Crystal record: RbCs3KF5 (Cm)

This crystal was built from RbK4F5 (C2/m) by replacing 75% of the K by Cs in an ordered pattern.

How was it computed?
Our DFT code relaxed the cell in r2SCAN, with our DFT code's soft PAW datasets, plane waves to 500 eV, Gaussian smearing of 0.02 eV. That geometry also served for G0W0@PBE (VASP).

Computing times, on virtual CPUs of a shared AMD EPYC server
Method | k-points | One run
r2SCAN (our DFT code) | 7×7×7 | 2.9 min on 1 CPU
HSE06 (our DFT code) | 4×4×4 | 91 s on 2 CPUs
G0W0@PBE (VASP) | 3×3×3 | not given
evGW0@PBEsol (VASP) | 3×3×3 | not given
One run is the wall time to compute the 10-atom cell from scratch, at fixed geometry with those k-points, plus any analysis of its bands, orbitals and charges, which differs between methods. Semilocal runs correct the energies, forces and stresses of HSE06 (our DFT code) for a coarse k-mesh, and a single run's time leaves them out.

The G0W0@PBE gap is rough, as its basis and k-mesh aren't fully converged.

Where are the atoms?
The crystal is monoclinic (Cm). Its primitive cell in JSON:
{"lattice_angstrom": [[0.0, -4.0829, 0.0], [-6.8347, 2.0415, -0.0003], [-1.8608, 2.0415, -8.7621]], "species": ["F", "F", "F", "F", "F", "Cs", "Cs", "Cs", "K", "Rb"], "fractional": [[0.9864, 0.461, 0.5117], [0.8146, 0.9317, 0.6974], [0.204, 0.0986, 0.3094], [0.5869, 0.2856, 0.8883], [0.4083, 0.7233, 0.0933], [0.7992, 0.3984, 0.1999], [0.2004, 0.6039, 0.797], [0.5996, 0.7941, 0.405], [0.4002, 0.1956, 0.6049], [0.0005, 0.0079, 0.9931]]}

What does the calculation predict?
Property | Method and value
Band gap (eV) | r2SCAN gives 6.28, G0W0@PBE gives 8.44
Formation energy (eV/atom) | r2SCAN gives −2.861
Volume per atom (Å³) | r2SCAN gives 24.45
Mean static permittivity | r2SCAN gives 7.9

In r2SCAN the gap is indirect; the valence edge is mainly F p; the conduction edge is mainly Cs s. The self-consistent evGW0@PBEsol in the program VASP gives a band gap of 9.11 eV.

What is known of its stability?
At 0 K, r2SCAN finds no imaginary vibration at the zone centre. Its r2SCAN energy of mixing from RbK4F5 and RbCs4F5 in the C2/m structure is +12 meV/atom.